Relaxed structures: Rh2InSi

One point defect at a time was put into Rh2InSi: Rh vacancy; Si-on-In antisite. The perfect cell has 32 atoms. Its lattice was held, and the atoms relaxed.

A neutral Rh vacancy in Rh2InSi (P4/mmm), 32-atom cell, relaxed in r2SCAN (VASP):
{"group": "I4mm", "cell": {"a": 8.2, "c": 13.948}, "sites": [["In", "8d", 0, 0.2491, 0.5], ["In", "8d", 0, 0.2493, 0.9976], ["Rh", "2a", 0, 0, 0.143], ["Rh", "2a", 0, 0, 0.3451], ["Rh", "2a", 0, 0, 0.6588], ["Rh", "4b", 0, 0.5, 0.1495], ["Rh", "4b", 0, 0.5, 0.3531], ["Rh", "8c", 0.2487, 0.2487, 0.8501], ["Rh", "8c", 0.2495, 0.2495, 0.6488], ["Si", "8d", 0, 0.2474, 0.7541], ["Si", "8d", 0, 0.2507, 0.2483]]}

A neutral Rh vacancy in Rh2InSi (P4/mmm), 32-atom cell, relaxed in PBEsol (GPAW):
{"group": "I4mm", "cell": {"a": 8.199, "c": 13.864}, "sites": [["In", "8d", 0, 0.249, 0.9974], ["In", "8d", 0, 0.2491, 0.5001], ["Rh", "2a", 0, 0, 0.142], ["Rh", "2a", 0, 0, 0.3462], ["Rh", "2a", 0, 0, 0.6574], ["Rh", "4b", 0, 0.5, 0.1485], ["Rh", "4b", 0, 0.5, 0.354], ["Rh", "8c", 0.2494, 0.2494, 0.8512], ["Rh", "8c", 0.2495, 0.2495, 0.6478], ["Si", "8d", 0, 0.2463, 0.7546], ["Si", "8d", 0, 0.2507, 0.2482]]}

A neutral Si-on-In antisite in Rh2InSi (P4/mmm), 32-atom cell, relaxed in r2SCAN (VASP):
{"group": "I4/mmm", "cell": {"a": 8.2, "c": 13.948}, "sites": [["In", "2b", 0, 0, 0.5], ["In", "4c", 0, 0.5, 0], ["In", "8h", 0.2451, 0.2451, 0], ["Rh", "16n", 0, 0.2463, 0.1467], ["Rh", "16n", 0, 0.2515, 0.3509], ["Si", "2a", 0, 0, 0], ["Si", "4d", 0, 0.5, 0.25], ["Si", "4e", 0, 0, 0.2514], ["Si", "8f", 0.25, 0.25, 0.25]]}

A neutral Si-on-In antisite in Rh2InSi (P4/mmm), 32-atom cell, relaxed in PBEsol (GPAW):
{"group": "I4/mmm", "cell": {"a": 8.199, "c": 13.864}, "sites": [["In", "2b", 0, 0, 0.5], ["In", "4c", 0, 0.5, 0], ["In", "8h", 0.246, 0.246, 0], ["Rh", "16n", 0, 0.2464, 0.1452], ["Rh", "16n", 0, 0.2514, 0.3518], ["Si", "2a", 0, 0, 0], ["Si", "4d", 0, 0.5, 0.25], ["Si", "4e", 0, 0, 0.2507], ["Si", "8f", 0.25, 0.25, 0.25]]}
